Ta2Mo2CN3 (Pm)

Ta2Mo2CN3 was derived from Ta2W2CN3 (Pm; itself made from WN by substitution) by replacing W by Mo.

The geometry is from r2SCAN (our DFT code, 500 eV cutoff) under symmetry constraints. Values from PBEsol (our DFT code) follow a separate relaxation.

Computing times, on virtual CPUs of a shared AMD EPYC server
Method | k-points | One run
r2SCAN (our DFT code) | 7×12×7 | 1.7 min on 1 CPU
PBEsol (our DFT code) | 7×12×7 | 64 s on 1 CPU
rMS-RPBEl (VASP) | 7×12×7 | not given
LAK (VASP) | 7×12×7 | not given
HSE06 (our DFT code) | 6×10×6 | 84 s on 4 CPUs
PBEsol+DMFT (w2dynamics) | 12×8×6 | not given
One run is the wall time to compute the 8-atom cell from scratch, at fixed geometry with those k-points, plus any analysis of its bands, orbitals and charges, which differs between methods. DMFT's k-points and times are for primitive cells, which can have fewer atoms, and one run covers its bands and all the iterations of its loop.

The formation energy's elemental references include diamond-cubic C. The resistivity is only the part that phonons cause in a perfect, ordered crystal, by the Boltzmann equation with harmonic phonons and no thermal expansion. In tests, half of 74 compounds measured 1.1 to 2 times r2SCAN's value, or 1.2 to 2.1 times PBEsol's, in part from their defects. A quarter measured more, carbides often several times as much, and a few about a third less than was computed. Spin-orbit coupling is left out, and can matter with Ta: in tests with Ta, W, Re, Ir and Pt, leaving it out put the resistivity 4 to 36% low. The mean over directions is the inverse of the mean conductivity, and is near a polycrystal's value.

The crystal is monoclinic (Pm). Its primitive cell in POSCAR format:
Ta2Mo2CN3
1.0
5.8112 0 -0.0945
0 2.9221 0
-2.9395 0 5.0011
C N Ta Mo
1 3 2 2
Direct
0.087 0.5 0.9211
0.3336 0 0.6658
0.5856 0.5 0.4155
0.8302 0 0.1662
0.7482 0 0.7538
0.0015 0.5 0.4982
0.2516 0 0.2453
0.4956 0.5 0.0007

Formation energy (eV/atom): r2SCAN gives −0.824, PBEsol gives −0.846
Volume per atom (Å³): r2SCAN gives 10.51, PBEsol gives 10.35
Resistivity from phonons at 300 K (mean over directions), in μΩ cm: r2SCAN gives 27.1, PBEsol gives 23.7
Bulk modulus (GPa): PBEsol gives 366

It has no band gap in r2SCAN, and the states at the Fermi level are mainly Mo d and Ta d. It has none in HSE06 either. Dynamical mean-field theory (PBEsol+DMFT in w2dynamics; U = 3.7 eV and J = 0.53 eV on Mo d; a static U of 6 eV on N p) describes the paramagnet at 600 K. Such results depend on U and J, and some true Mott insulators stay metals. The paramagnet is a Fermi liquid. It has a mass enhancement of 1.1 and no large unscreened d moment.

At 0 K, r2SCAN finds no imaginary vibration in a supercell of 128 atoms.